Relaxed structures: WAl

In WAl, every W atom was replaced by Ti, Nb or Mo. Each began in the structure of WAl, and the atoms and the lattice relaxed within its symmetry.

WAl (Fd-3m), relaxed in AM05 (VASP):
{"group": "Fd-3m", "origin": 2, "cell": {"a": 6.185}, "sites": [["Al", "8b", 0.125, 0.125, 0.625], ["W", "8a", 0.125, 0.125, 0.125]]}

WAl (Fd-3m), relaxed in vdW-DF3-opt1 (Quantum ESPRESSO):
{"group": "Fd-3m", "origin": 2, "cell": {"a": 6.214}, "sites": [["Al", "8b", 0.125, 0.125, 0.625], ["W", "8a", 0.125, 0.125, 0.125]]}

WAl (Fd-3m), relaxed in r2SCAN+D3(BJ)-ATM (our DFT code):
{"group": "Fd-3m", "origin": 2, "cell": {"a": 6.204}, "sites": [["Al", "8b", 0.125, 0.125, 0.625], ["W", "8a", 0.125, 0.125, 0.125]]}

WAl (Fd-3m), relaxed in HSE12 (our DFT code):
{"group": "Fd-3m", "origin": 2, "cell": {"a": 6.202}, "sites": [["Al", "8b", 0.125, 0.125, 0.625], ["W", "8a", 0.125, 0.125, 0.125]]}

TiAl (Fd-3m), spin-polarized, unstable to distortion according to a learned potential, relaxed in AM05 (VASP):
{"group": "Fd-3m", "origin": 2, "cell": {"a": 6.35}, "sites": [["Al", "8b", 0.125, 0.125, 0.625], ["Ti", "8a", 0.125, 0.125, 0.125]]}

TiAl (Fd-3m), spin-polarized, unstable to distortion according to a learned potential, relaxed in r2SCAN+D3(BJ)-ATM (our DFT code):
{"group": "Fd-3m", "origin": 2, "cell": {"a": 6.368}, "sites": [["Al", "8b", 0.125, 0.125, 0.625], ["Ti", "8a", 0.125, 0.125, 0.125]]}

TiAl (Fd-3m), spin-polarized, unstable to distortion according to a learned potential, relaxed in HSE06 (our DFT code) (doubtful):
{"group": "Fd-3m", "origin": 2, "cell": {"a": 6.407}, "sites": [["Al", "8b", 0.125, 0.125, 0.625], ["Ti", "8a", 0.125, 0.125, 0.125]]}

TiAl (Fd-3m), spin-polarized, unstable to distortion according to a learned potential, relaxed in HSE12 (our DFT code) (doubtful):
{"group": "Fd-3m", "origin": 2, "cell": {"a": 6.399}, "sites": [["Al", "8b", 0.125, 0.125, 0.625], ["Ti", "8a", 0.125, 0.125, 0.125]]}

NbAl (Fd-3m), unstable to distortion according to a learned potential, relaxed in AM05 (VASP):
{"group": "Fd-3m", "origin": 2, "cell": {"a": 6.408}, "sites": [["Al", "8b", 0.125, 0.125, 0.625], ["Nb", "8a", 0.125, 0.125, 0.125]]}

NbAl (Fd-3m), unstable to distortion according to a learned potential, relaxed in r2SCAN+D3(BJ)-ATM (our DFT code):
{"group": "Fd-3m", "origin": 2, "cell": {"a": 6.416}, "sites": [["Al", "8b", 0.125, 0.125, 0.625], ["Nb", "8a", 0.125, 0.125, 0.125]]}

NbAl (Fd-3m), unstable to distortion according to a learned potential, relaxed in HSE06 (our DFT code):
{"group": "Fd-3m", "origin": 2, "cell": {"a": 6.431}, "sites": [["Al", "8b", 0.125, 0.125, 0.625], ["Nb", "8a", 0.125, 0.125, 0.125]]}

NbAl (Fd-3m), unstable to distortion according to a learned potential, relaxed in HSE12 (our DFT code):
{"group": "Fd-3m", "origin": 2, "cell": {"a": 6.428}, "sites": [["Al", "8b", 0.125, 0.125, 0.625], ["Nb", "8a", 0.125, 0.125, 0.125]]}

MoAl (Fd-3m), relaxed in AM05 (VASP):
{"group": "Fd-3m", "origin": 2, "cell": {"a": 6.168}, "sites": [["Al", "8b", 0.125, 0.125, 0.625], ["Mo", "8a", 0.125, 0.125, 0.125]]}

MoAl (Fd-3m), relaxed in vdW-DF3-opt1 (Quantum ESPRESSO):
{"group": "Fd-3m", "origin": 2, "cell": {"a": 6.186}, "sites": [["Al", "8b", 0.125, 0.125, 0.625], ["Mo", "8a", 0.125, 0.125, 0.125]]}

MoAl (Fd-3m), relaxed in HSE12 (our DFT code):
{"group": "Fd-3m", "origin": 2, "cell": {"a": 6.167}, "sites": [["Al", "8b", 0.125, 0.125, 0.625], ["Mo", "8a", 0.125, 0.125, 0.125]]}

NbAl (Fd-3m), held on the lattice of WAl, relaxed in AM05 (VASP):
{"group": "Fd-3m", "origin": 2, "cell": {"a": 6.185}, "sites": [["Al", "8b", 0.125, 0.125, 0.625], ["Nb", "8a", 0.125, 0.125, 0.125]]}

NbAl (Fd-3m), held on the lattice of WAl, relaxed in r2SCAN+D3(BJ)-ATM (our DFT code):
{"group": "Fd-3m", "origin": 2, "cell": {"a": 6.204}, "sites": [["Al", "8b", 0.125, 0.125, 0.625], ["Nb", "8a", 0.125, 0.125, 0.125]]}

NbAl (Fd-3m), held on the lattice of WAl, relaxed in HSE06 (our DFT code):
{"group": "Fd-3m", "origin": 2, "cell": {"a": 6.21}, "sites": [["Al", "8b", 0.125, 0.125, 0.625], ["Nb", "8a", 0.125, 0.125, 0.125]]}

NbAl (Fd-3m), held on the lattice of WAl, relaxed in HSE12 (our DFT code):
{"group": "Fd-3m", "origin": 2, "cell": {"a": 6.203}, "sites": [["Al", "8b", 0.125, 0.125, 0.625], ["Nb", "8a", 0.125, 0.125, 0.125]]}
